Relaxed structures: K2RbCl3

Films of K2RbCl3 with (110) faces were cut to different thicknesses. Each has the bulk's composition, and bare surfaces. Indices refer to the conventional cell of the ordered crystal (I4/mmm). On the cubic axes of the simpler crystal in which Rb and K aren't told apart, (110) is of the type {100}. The in-plane lattice was held at the bulk's, and all atoms relaxed.

K2RbCl3 (I4/mmm), relaxed in PBEsol (VASP):
{"group": "I4/mmm", "cell": {"a": 4.499, "c": 19.038}, "sites": [["Cl", "2b", 0, 0, 0.5], ["Cl", "4e", 0, 0, 0.1698], ["K", "4e", 0, 0, 0.3327], ["Rb", "2a", 0, 0, 0]]}

The (110) surface of K2RbCl3 (I4/mmm), 6.3 Å film, relaxed in PBEsol (VASP):
12
Lattice="10.0361 0.0002 0 -2.0173 6.0349 0 0 0 16.172" pbc="T T F"
Rb -1.009 3.017 6.439
Cl 0 0 6.491
Cl 5.956 1.991 6.513
Cl 2.063 4.044 6.513
K 3.011 1.006 6.589
K 5.008 5.029 6.589
K 6.017 2.011 9.583
K 2.002 4.024 9.583
Rb 0 0 9.733
Cl 3.072 1.027 9.659
Cl -1.009 3.017 9.681
Cl 4.947 5.008 9.659

The (110) surface of K2RbCl3 (I4/mmm), 9.5 Å film, relaxed in PBEsol (VASP):
18
Lattice="10.0361 0.0002 0 -2.0173 6.0349 0 0 0 19.3441" pbc="T T F"
Cl 0 0 6.412
Rb -1.009 3.017 6.416
K 3.017 1.008 6.59
Cl 5.957 1.991 6.552
Cl 2.062 4.044 6.552
K 5.002 5.027 6.59
Rb 0 0 9.672
Cl 3.059 1.023 9.672
K 6.018 2.012 9.672
Cl -1.009 3.017 9.672
K 2 4.023 9.672
Cl 4.96 5.012 9.672
K 3.017 1.008 12.755
Cl 5.957 1.991 12.792
Cl 2.062 4.044 12.792
K 5.002 5.027 12.755
Cl 0 0 12.932
Rb -1.009 3.017 12.928

The (110) surface of K2RbCl3 (I4/mmm), 12.7 Å film, relaxed in PBEsol (VASP):
24
Lattice="10.0361 0.0002 0 -2.0173 6.0349 0 0 0 22.5161" pbc="T T F"
Cl 0 0 6.392
Rb -1.009 3.017 6.376
K 3.017 1.008 6.611
Cl 5.955 1.991 6.563
Cl 2.064 4.045 6.563
K 5.002 5.027 6.611
Rb 0 0 9.644
Cl -1.009 3.017 9.616
Cl 3.06 1.023 9.701
K 6.016 2.011 9.677
K 2.003 4.024 9.677
Cl 4.959 5.012 9.701
K 3.012 1.007 12.839
Cl 5.967 1.995 12.815
Cl 2.051 4.04 12.815
K 5.007 5.028 12.839
Cl 0 0 12.9
Rb -1.009 3.017 12.872
K 6.011 2.009 15.905
K 2.008 4.026 15.905
Cl 3.073 1.027 15.953
Cl 4.946 5.008 15.953
Rb 0 0 16.14
Cl -1.009 3.017 16.124
